Monoclinic Sc4GeSe2Te from first principles

Sc4GeSe2Te was derived from Sc4GeSe2S (P2/m) by replacing S by Te.

Method
Structure relaxed by r2SCAN in a DFT program. Relaxed separately: the hybrid HSE06, PBEsol and the machine-learned potential MACE-MPA-0.

Computing times, on virtual CPUs of a shared Intel Xeon server
Method | k-points | One run
r2SCAN | 6×10×6 | 3.1 min on 2 CPUs
PBEsol | 6×10×6 | 3.7 min on 1 CPU
r2SCAN (second run) | 6×10×6 | 2.2 min on 2 CPUs
HSE06 | 5×8×5 | 2.1 min on 6 CPUs
MACE-MPA-0 | n/a | under 1 s on 1 CPU
One run is the wall time to compute the 8-atom cell from scratch, at fixed geometry with those k-points, plus any analysis of its bands, orbitals and charges, which differs between methods.

HSE06 tends to make a metal's bands too wide and its moments too large, so a GGA is often nearer to measurement. The density of states is a broadened average over interpolated bands, and can be 20% or more from the value at the Fermi level itself.

Structure
Monoclinic, P2/m (No. 10), with a = 6.820 Å, b = 3.936 Å, c = 6.915 Å, β = 109.3°
Te 1f (0, 1/2, 1/2)
Sc 2m (0.741, 0, 0.221), 2n (0.243, 1/2, 0.229)
Ge 1a (0, 0, 0)
Se 1e (1/2, 1/2, 0), 1g (1/2, 0, 1/2)

Stability
At 0 K, r2SCAN finds no imaginary vibration at the zone centre.

Properties
Property | Method and value
Formation energy (eV/atom) | r2SCAN gives −1.523, HSE06 gives −1.481, PBEsol gives −1.386, MACE-MPA-0 gives −1.328
Volume per atom (Å³) | r2SCAN gives 21.90, HSE06 gives 21.70, PBEsol gives 21.06, MACE-MPA-0 gives 22.00
Bulk modulus (GPa) | PBEsol gives 80, MACE-MPA-0 gives 64
Density of states at E_F (states/eV per atom) | r2SCAN gives 0.41, HSE06 gives 0.31, PBEsol gives 0.41
Shear modulus (GPa) | PBEsol gives 49, MACE-MPA-0 gives 44
Debye temperature from elasticity (K) | PBEsol gives 363, MACE-MPA-0 gives 347
Highest phonon at Γ (cm⁻¹) | r2SCAN gives 252, PBEsol gives 265, MACE-MPA-0 gives 228

It has no band gap in r2SCAN, and the states at the Fermi level are mainly Sc d. It has none in HSE06 either.